Relaxed structures: Hf3Ti2Sb3

One point defect at a time was put into Hf3Ti2Sb3: Sb-on-Ti antisite; Hf-on-Ti antisite. The perfect cell has 32 atoms. Its lattice was held, and the atoms relaxed.

A neutral Sb-on-Ti antisite in Hf3Ti2Sb3 (P63/mcm), 32-atom cell, relaxed in r2SCAN:
{"group": "P312", "cell": {"a": 8.219, "c": 11.03}, "sites": [["Hf", "6l", 0.0087, 0.2354, 0.1248], ["Hf", "6l", 0.2473, 0.0029, 0.6263], ["Sb", "1c", "1/3", "2/3", 0], ["Sb", "6l", 0.0039, 0.3961, 0.3764], ["Sb", "6l", 0.4078, 0.0204, 0.8676], ["Ti", "1d", "1/3", "2/3", 0.5], ["Ti", "1e", "2/3", "1/3", 0], ["Ti", "1f", "2/3", "1/3", 0.5], ["Ti", "2h", "1/3", "2/3", 0.2411], ["Ti", "2i", "2/3", "1/3", 0.2598]]}

A neutral Sb-on-Ti antisite in Hf3Ti2Sb3 (P63/mcm), 32-atom cell, relaxed in PBEsol:
{"group": "P312", "cell": {"a": 8.155, "c": 10.931}, "sites": [["Hf", "6l", 0.0079, 0.2344, 0.1245], ["Hf", "6l", 0.2439, 0.0031, 0.626], ["Sb", "1c", "1/3", "2/3", 0], ["Sb", "6l", 0.0041, 0.3982, 0.3763], ["Sb", "6l", 0.4083, 0.0198, 0.8677], ["Ti", "1d", "1/3", "2/3", 0.5], ["Ti", "1e", "2/3", "1/3", 0], ["Ti", "1f", "2/3", "1/3", 0.5], ["Ti", "2h", "1/3", "2/3", 0.2419], ["Ti", "2i", "2/3", "1/3", 0.2597]]}

A neutral Hf-on-Ti antisite in Hf3Ti2Sb3 (P63/mcm), 32-atom cell, relaxed in r2SCAN:
{"group": "P312", "cell": {"a": 8.219, "c": 11.03}, "sites": [["Hf", "1c", "1/3", "2/3", 0], ["Hf", "6l", 0.0002, 0.2366, 0.6242], ["Hf", "6l", 0.0023, 0.24, 0.124], ["Sb", "6l", 0.3988, 0.0004, 0.3753], ["Sb", "6l", 0.3998, 0.0047, 0.8724], ["Ti", "1d", "1/3", "2/3", 0.5], ["Ti", "1e", "2/3", "1/3", 0], ["Ti", "1f", "2/3", "1/3", 0.5], ["Ti", "2h", "1/3", "2/3", 0.2534], ["Ti", "2i", "2/3", "1/3", 0.2511]]}

A neutral Hf-on-Ti antisite in Hf3Ti2Sb3 (P63/mcm), 32-atom cell, relaxed in PBEsol:
{"group": "P312", "cell": {"a": 8.155, "c": 10.931}, "sites": [["Hf", "1c", "1/3", "2/3", 0], ["Hf", "6l", 0.0001, 0.2343, 0.6243], ["Hf", "6l", 0.0024, 0.2378, 0.1239], ["Sb", "6l", 0.4, 0.0003, 0.3755], ["Sb", "6l", 0.4013, 0.005, 0.8722], ["Ti", "1d", "1/3", "2/3", 0.5], ["Ti", "1e", "2/3", "1/3", 0], ["Ti", "1f", "2/3", "1/3", 0.5], ["Ti", "2h", "1/3", "2/3", 0.2534], ["Ti", "2i", "2/3", "1/3", 0.2514]]}
